Relaxed structures: CrIrCo2

Films of CrIrCo2 with (001) faces were cut to different thicknesses. Each has the bulk's composition, and bare surfaces. Indices refer to the conventional cell of the ordered crystal (Cmcm). On the hexagonal axes of the simpler crystal in which Cr and Co aren't told apart, (001) is of the type {0001}. The in-plane lattice was held at the bulk's, and all atoms relaxed.

The (001) surface of CrIrCo2 (Cmcm), 4.0 Å film, spin-polarized, relaxed in PBEsol (doubtful):
8
Lattice="5.0749 0.0013 0 -2.5133 4.4088 0 0 0 15.0078" pbc="T T F"
Co 0.015 1.414 6.532
Ir 2.569 1.457 6.515
Co 1.341 3.696 6.532
Cr -1.252 3.676 6.573
Cr 3.813 0.734 8.435
Co 1.221 0.714 8.476
Ir -0.007 2.953 8.492
Co 2.546 2.996 8.476

The (001) surface of CrIrCo2 (Cmcm), 6.0 Å film, spin-polarized, relaxed in PBEsol (doubtful):
12
Lattice="5.0749 0.0013 0 -2.5133 4.4088 0 0 0 17.0155" pbc="T T F"
Co 0.003 1.421 6.526
Ir 2.573 1.455 6.504
Cr -1.277 3.691 6.54
Co 1.329 3.703 6.526
Co 1.226 0.731 8.508
Cr 3.829 0.725 8.508
Ir 0.018 2.938 8.508
Co 2.534 2.983 8.508
Co 0.003 1.421 10.489
Ir 2.573 1.455 10.511
Cr -1.277 3.691 10.475
Co 1.329 3.703 10.489

The (001) surface of CrIrCo2 (Cmcm), 8.0 Å film, spin-polarized, relaxed in PBEsol (doubtful):
16
Lattice="5.0749 0.0013 0 -2.5133 4.4088 0 0 0 19.0233" pbc="T T F"
Co 0.005 1.421 6.515
Ir 2.577 1.452 6.496
Cr -1.269 3.686 6.524
Co 1.329 3.702 6.515
Co 1.224 0.718 8.493
Cr 3.837 0.72 8.474
Ir 0.02 2.937 8.506
Co 2.545 2.991 8.493
Co 0.017 1.419 10.53
Ir 2.541 1.473 10.518
Cr -1.276 3.69 10.549
Co 1.338 3.693 10.53
Co 1.232 0.708 12.508
Cr 3.831 0.724 12.499
Ir -0.015 2.958 12.527
Co 2.557 2.989 12.508
